Relaxed structures: GeTe

Biaxial strain was applied to GeTe in the (0001) plane. Positive strain is tensile. The atoms and the rest of the lattice relaxed, so that the only stress is the imposed one.

GeTe (R3m), +1% biaxial strain in the (0001) plane, relaxed in PBEsol (GPAW):
{"group": "R3m", "cell": {"a": 4.197, "c": 10.332}, "sites": [["Ge", "3a", 0, 0, 0.0006], ["Te", "3a", 0, 0, 0.4784]]}

GeTe (R3m), +2% biaxial strain in the (0001) plane, relaxed in PBEsol (GPAW):
{"group": "R3m", "cell": {"a": 4.239, "c": 10.238}, "sites": [["Ge", "3a", 0, 0, 0.0005], ["Te", "3a", 0, 0, 0.4785]]}

GeTe (R3m), +2% biaxial strain in the (0001) plane, other dimensions held, relaxed in PBEsol (GPAW):
{"group": "R3m", "cell": {"a": 4.239, "c": 10.425}, "sites": [["Ge", "3a", 0, 0, 0.002], ["Te", "3a", 0, 0, 0.477]]}
